Relaxed structures: Cd2Zn5S5Te2

One point defect at a time was put into Cd2Zn5S5Te2: S vacancy (site 5 of 5); Te vacancy (site 2 of 2). The perfect cell has 42 atoms. Its lattice was held, and the atoms relaxed.

Cd2Zn5S5Te2 (R3m), relaxed in HSE06:
{"group": "R3m", "cell": {"a": 4.078, "c": 70.069}, "sites": [["Cd", "3a", 0, 0, 0.4759], ["Cd", "3a", 0, 0, 0.7169], ["S", "3a", 0, 0, 0.0632], ["S", "3a", 0, 0, 0.1555], ["S", "3a", 0, 0, 0.4395], ["S", "3a", 0, 0, 0.5319], ["S", "3a", 0, 0, 0.6805], ["Te", "3a", 0, 0, 0.2472], ["Te", "3a", 0, 0, 0.9664], ["Zn", "3a", 0, 0, 0.0042], ["Zn", "3a", 0, 0, 0.0966], ["Zn", "3a", 0, 0, 0.189], ["Zn", "3a", 0, 0, 0.2847], ["Zn", "3a", 0, 0, 0.5653]]}

Cd2Zn5S5Te2 (R3m), relaxed in PBEsol:
{"group": "R3m", "cell": {"a": 4.026, "c": 69.305}, "sites": [["Cd", "3a", 0, 0, 0.4757], ["Cd", "3a", 0, 0, 0.7167], ["S", "3a", 0, 0, 0.0633], ["S", "3a", 0, 0, 0.1556], ["S", "3a", 0, 0, 0.4394], ["S", "3a", 0, 0, 0.5319], ["S", "3a", 0, 0, 0.6803], ["Te", "3a", 0, 0, 0.2472], ["Te", "3a", 0, 0, 0.9664], ["Zn", "3a", 0, 0, 0.0042], ["Zn", "3a", 0, 0, 0.0967], ["Zn", "3a", 0, 0, 0.1891], ["Zn", "3a", 0, 0, 0.2846], ["Zn", "3a", 0, 0, 0.5652]]}

Cd2Zn5S5Te2 (R3m), relaxed in r2SCAN+rVV10:
{"group": "R3m", "cell": {"a": 4.038, "c": 69.547}, "sites": [["Cd", "3a", 0, 0, 0.4758], ["Cd", "3a", 0, 0, 0.7167], ["S", "3a", 0, 0, 0.0633], ["S", "3a", 0, 0, 0.1558], ["S", "3a", 0, 0, 0.4394], ["S", "3a", 0, 0, 0.532], ["S", "3a", 0, 0, 0.6802], ["Te", "3a", 0, 0, 0.2473], ["Te", "3a", 0, 0, 0.9663], ["Zn", "3a", 0, 0, 0.0041], ["Zn", "3a", 0, 0, 0.0967], ["Zn", "3a", 0, 0, 0.1892], ["Zn", "3a", 0, 0, 0.2846], ["Zn", "3a", 0, 0, 0.5653]]}

A neutral S vacancy (site 5 of 5) in Cd2Zn5S5Te2 (R3m), 42-atom cell, relaxed in HSE06:
41
Lattice="6.1169 -3.5316 0 6.1169 3.5316 0 -2.039 1.1772 23.3563" pbc="T T T"
Te 8.161 0.201 2.09
Te 0.009 0.125 2.362
Te 4.077 0.124 2.363
Zn 2.044 1.447 3.288
Zn 4.024 -2.278 3.384
Zn 6.181 1.253 3.381
Te 2.043 1.245 5.939
Te 4.078 -2.3 6.004
Te 6.129 1.231 6
Zn 2.044 -1.11 7.07
Zn 6.137 -1.134 7.075
Zn 4.07 2.394 7.071
S 2.044 -1.176 9.408
S 6.125 -1.184 9.413
S 4.082 2.345 9.409
Zn 2.047 1.164 10.116
Zn 6.123 1.168 10.118
Zn 10.199 1.163 10.107
S 10.198 1.105 12.449
S 2.046 1.105 12.457
S 6.123 1.118 12.465
Cd 6.12 -1.251 13.379
Cd 4.074 2.285 13.409
Cd 8.172 2.283 13.409
S 6.121 -1.337 15.92
S 4.054 2.185 15.953
S 8.189 2.184 15.953
Zn 6.122 1.037 16.596
Zn 1.986 0.984 16.673
Zn 10.258 0.984 16.674
S 6.121 1.017 18.911
S 1.902 0.928 19.031
S 10.34 0.929 19.032
Cd 4.051 -0.179 19.674
Cd 8.19 -0.179 19.674
Cd 6.121 3.183 20.411
S 4.071 0.092 22.291
S 8.163 0.088 22.29
Zn 6.117 1.654 22.593
Zn 3.507 -1.926 23.211
Zn 2.606 1.598 23.208

A neutral S vacancy (site 5 of 5) in Cd2Zn5S5Te2 (R3m), 42-atom cell, relaxed in PBEsol:
41
Lattice="6.0386 -3.4864 0 6.0386 3.4864 0 -2.0129 1.1621 23.1018" pbc="T T T"
Te 8.057 0.197 2.047
Te 0.015 0.117 2.328
Te 4.02 0.117 2.329
Zn 3.974 -2.256 3.341
Zn 6.1 1.23 3.338
Zn 2.017 1.431 3.252
Te 4.026 -2.272 5.929
Te 2.017 1.227 5.865
Te 6.05 1.214 5.926
Zn 2.017 -1.097 6.992
Zn 6.058 -1.121 6.998
Zn 4.017 2.363 6.994
S 2.017 -1.161 9.302
S 6.046 -1.168 9.308
S 4.03 2.315 9.303
Zn 10.067 1.15 9.986
Zn 2.02 1.151 9.996
Zn 6.044 1.155 10
S 2.019 1.092 12.312
S 6.044 1.108 12.321
S 10.068 1.091 12.304
Cd 6.042 -1.231 13.244
Cd 4.02 2.258 13.276
Cd 8.07 2.256 13.276
S 6.042 -1.317 15.762
S 3.997 2.156 15.796
S 8.088 2.155 15.797
Zn 6.042 1.024 16.416
Zn 1.961 0.974 16.499
Zn 10.124 0.974 16.501
S 6.041 1.034 18.708
S 1.854 0.909 18.831
S 10.227 0.909 18.833
Cd 3.998 -0.172 19.457
Cd 8.083 -0.173 19.457
Cd 6.04 3.149 20.242
S 4.046 0.097 22.041
S 8.04 0.096 22.041
Zn 6.045 1.611 22.362
Zn 3.474 -1.91 22.942
Zn 2.571 1.573 22.943

A neutral S vacancy (site 5 of 5) in Cd2Zn5S5Te2 (R3m), 42-atom cell, relaxed in r2SCAN:
41
Lattice="6.0875 -3.5146 0 6.0875 3.5146 0 -2.0292 1.1715 23.2721" pbc="T T T"
Te 8.123 0.195 2.091
Te 0.013 0.121 2.346
Te 4.056 0.12 2.348
Zn 2.035 1.432 3.281
Zn 4.012 -2.268 3.367
Zn 6.146 1.246 3.365
Te 2.034 1.239 5.915
Te 4.059 -2.288 5.974
Te 6.099 1.225 5.972
Zn 2.034 -1.105 7.037
Zn 6.106 -1.128 7.044
Zn 4.052 2.384 7.039
S 2.033 -1.168 9.361
S 6.095 -1.175 9.367
S 4.062 2.336 9.362
Zn 2.036 1.162 10.066
Zn 6.093 1.167 10.07
Zn 10.149 1.161 10.057
S 2.035 1.105 12.392
S 6.092 1.121 12.401
S 10.148 1.105 12.384
Cd 6.09 -1.237 13.335
Cd 4.052 2.28 13.367
Cd 8.133 2.279 13.367
S 6.091 -1.33 15.876
S 4.03 2.17 15.91
S 8.153 2.17 15.91
Zn 6.091 1.034 16.544
Zn 1.971 0.975 16.625
Zn 10.211 0.975 16.626
S 6.091 1.037 18.845
S 1.873 0.912 18.966
S 10.308 0.912 18.968
Cd 4.032 -0.179 19.593
Cd 8.149 -0.18 19.593
Cd 6.089 3.166 20.41
S 4.06 0.093 22.213
S 8.118 0.091 22.213
Zn 6.09 1.623 22.543
Zn 3.493 -1.922 23.12
Zn 2.6 1.593 23.122

A neutral S vacancy (site 5 of 5) in Cd2Zn5S5Te2 (R3m), 42-atom cell, relaxed in r2SCAN+rVV10:
41
Lattice="6.0565 -3.4967 0 6.0565 3.4967 0 -2.0188 1.1656 23.1825" pbc="T T T"
Te 8.081 0.174 2.074
Te 0.015 0.101 2.324
Te 4.031 0.1 2.323
Zn 3.992 -2.274 3.348
Zn 6.111 1.222 3.345
Zn 2.023 1.405 3.266
Te 4.038 -2.283 5.943
Te 2.022 1.225 5.886
Te 6.066 1.212 5.94
Zn 2.022 -1.106 7.009
Zn 6.074 -1.127 7.016
Zn 4.03 2.367 7.012
S 2.022 -1.163 9.325
S 6.062 -1.169 9.332
S 4.04 2.324 9.327
Zn 2.024 1.157 10.025
Zn 6.061 1.162 10.03
Zn 10.096 1.156 10.016
S 2.023 1.104 12.344
S 10.096 1.104 12.337
S 6.061 1.122 12.355
Cd 6.058 -1.223 13.293
Cd 4.029 2.275 13.324
Cd 8.093 2.273 13.325
S 6.06 -1.31 15.824
S 4.006 2.167 15.856
S 8.116 2.167 15.857
Zn 6.061 1.042 16.486
Zn 1.96 0.98 16.567
Zn 10.161 0.98 16.568
S 6.061 1.071 18.781
S 1.855 0.915 18.902
S 10.267 0.916 18.903
Cd 4.017 -0.163 19.513
Cd 8.104 -0.164 19.513
Cd 6.061 3.18 20.371
S 4.06 0.086 22.12
S 8.065 0.086 22.12
Zn 6.062 1.616 22.477
Zn 3.507 -1.94 23.007
Zn 2.56 1.556 23.007

A neutral Te vacancy (site 2 of 2) in Cd2Zn5S5Te2 (R3m), 42-atom cell, relaxed in HSE06:
41
Lattice="6.1169 -3.5316 0 6.1169 3.5316 0 -2.039 1.1772 23.3563" pbc="T T T"
Te 4.051 0.169 2.468
Te 5.957 3.47 2.468
Te 7.859 0.171 2.593
Zn 3.946 -2.241 3.306
Zn 1.874 1.235 3.306
Zn 5.888 1.309 4.124
Te 10.19 1.091 5.967
Te 2.112 1.224 5.967
Zn 4.763 1.959 6.399
Zn 6.119 -1.382 7.115
Zn 2.218 -1.077 7.115
S 4.231 2.266 9.137
S 6.204 -1.205 9.391
S 8.223 2.293 9.391
Zn 10.296 1.017 9.997
Zn 2.228 1.17 9.997
Zn 6.121 1.175 10.069
S 6.17 1.146 12.416
S 10.255 1.121 12.362
S 2.118 1.153 12.362
Cd 2.111 -1.203 13.313
Cd 6.175 -1.227 13.313
Cd 4.131 2.324 13.362
S 2.043 -1.174 15.883
S 6.116 -1.182 15.883
S 4.075 2.356 15.911
Zn 4.073 -2.347 16.607
Zn 2.03 1.178 16.607
Zn 6.117 1.177 16.591
S 6.077 1.2 18.947
S 2.002 1.201 18.965
S 10.156 1.197 18.965
Cd 4.042 0.023 19.907
Cd 8.104 0.03 19.91
Cd 6.079 3.551 19.907
S 3.983 0.044 22.473
S -0.085 0.06 22.473
S 8.024 0.076 22.474
Zn 10.088 1.202 23.163
Zn 1.964 1.258 23.163
Zn 5.965 1.265 23.234

A neutral Te vacancy (site 2 of 2) in Cd2Zn5S5Te2 (R3m), 42-atom cell, relaxed in PBEsol:
41
Lattice="6.0386 -3.4864 0 6.0386 3.4864 0 -2.0129 1.1621 23.1018" pbc="T T T"
Te 4.161 0.098 2.571
Te 7.88 0.099 2.584
Te 6.022 3.321 2.571
Zn 4.01 -2.313 3.371
Zn 1.995 1.17 3.371
Zn 6.01 1.179 4.249
Te 10.061 1.144 5.971
Te 2.027 1.174 5.971
Zn 6.026 -0.745 6.749
Zn 4.486 2.059 6.698
Zn 7.684 2.127 6.749
S 6.046 -1.084 9.107
S 4.112 2.274 9.076
S 7.987 2.279 9.107
Zn 10.074 1.148 9.741
Zn 2.03 1.16 9.741
Zn 6.039 1.162 9.955
S 2.019 1.161 12.112
S 10.069 1.157 12.112
S 6.043 1.16 12.271
Cd 6.043 -1.203 13.137
Cd 2.05 -1.145 13.137
Cd 3.998 2.34 13.141
S 2.022 -1.157 15.698
S 6.039 -1.172 15.698
S 4.018 2.329 15.698
Zn 4.026 -2.325 16.416
Zn 2.013 1.162 16.416
Zn 6.038 1.162 16.391
S 6.031 1.166 18.743
S 2.016 1.166 18.761
S 10.062 1.157 18.761
Cd 0.006 0.001 19.73
Cd 4.028 -0.005 19.73
Cd 8.037 0.008 19.73
S 0.018 0.018 22.292
S 4.02 -0.025 22.292
S 8.016 0.02 22.292
Zn 2.05 1.192 23.001
Zn 5.985 1.193 23.01
Zn 4.018 4.601 23.001

A neutral Te vacancy (site 2 of 2) in Cd2Zn5S5Te2 (R3m), 42-atom cell, relaxed in r2SCAN:
41
Lattice="6.0875 -3.5146 0 6.0875 3.5146 0 -2.0292 1.1715 23.2721" pbc="T T T"
Te 4.027 0.171 2.475
Te 5.924 3.457 2.475
Te 7.813 0.175 2.601
Zn 3.92 -2.228 3.307
Zn 1.861 1.234 3.307
Zn 5.846 1.311 4.145
Te 10.139 1.082 5.946
Te 2.103 1.222 5.946
Zn 4.755 1.941 6.394
Zn 6.083 -1.341 7.069
Zn 2.174 -1.083 7.069
S 4.228 2.245 9.075
S 6.183 -1.198 9.339
S 8.187 2.274 9.339
Zn 10.256 1.01 9.932
Zn 2.225 1.157 9.932
Zn 6.104 1.162 10.02
S 2.118 1.144 12.282
S 10.214 1.108 12.282
S 6.147 1.137 12.351
Cd 2.113 -1.2 13.258
Cd 6.154 -1.23 13.258
Cd 4.116 2.31 13.312
S 2.034 -1.168 15.827
S 6.087 -1.177 15.827
S 4.054 2.345 15.858
Zn 4.054 -2.335 16.547
Zn 2.02 1.172 16.547
Zn 6.089 1.171 16.528
S 1.992 1.196 18.888
S 6.047 1.195 18.868
S 10.106 1.192 18.888
Cd 4.023 0.024 19.851
Cd 8.063 0.031 19.854
Cd 6.049 3.533 19.851
S 3.957 0.046 22.414
S -0.091 0.064 22.414
S 7.976 0.081 22.416
Zn 10.033 1.199 23.099
Zn 1.949 1.256 23.099
Zn 5.929 1.263 23.174

A neutral Te vacancy (site 2 of 2) in Cd2Zn5S5Te2 (R3m), 42-atom cell, relaxed in r2SCAN+rVV10:
41
Lattice="6.0565 -3.4967 0 6.0565 3.4967 0 -2.0188 1.1656 23.1825" pbc="T T T"
Te 4.071 0.134 2.538
Te 5.957 3.401 2.538
Te 7.831 0.141 2.6
Zn 3.948 -2.265 3.37
Zn 1.917 1.21 3.37
Zn 5.906 1.253 4.191
Te 10.087 1.092 5.977
Te 2.079 1.208 5.977
Zn 4.69 1.954 6.587
Zn 6.03 -0.968 6.874
Zn 7.891 2.255 6.874
S 4.184 2.247 9.051
S 6.113 -1.134 9.203
S 8.077 2.266 9.203
Zn 2.127 1.149 9.803
Zn 10.162 1.08 9.803
Zn 6.076 1.155 9.991
S 2.072 1.149 12.168
S 10.135 1.127 12.168
S 6.092 1.145 12.311
Cd 2.091 -1.17 13.186
Cd 6.097 -1.226 13.186
Cd 4.05 2.324 13.218
S 2.03 -1.162 15.756
S 6.059 -1.177 15.756
S 4.033 2.334 15.773
Zn 6.06 1.164 16.45
Zn 4.038 -2.328 16.477
Zn 2.017 1.164 16.477
S 2.002 1.18 18.821
S 6.033 1.179 18.797
S 10.074 1.173 18.821
Cd -0.016 0.009 19.795
Cd 4.022 0.009 19.795
Cd 8.041 0.02 19.797
S -0.038 0.043 22.361
S 3.981 0.011 22.361
S 7.984 0.053 22.362
Zn 1.995 1.225 23.06
Zn 5.947 1.229 23.101
Zn 10.031 1.156 23.06
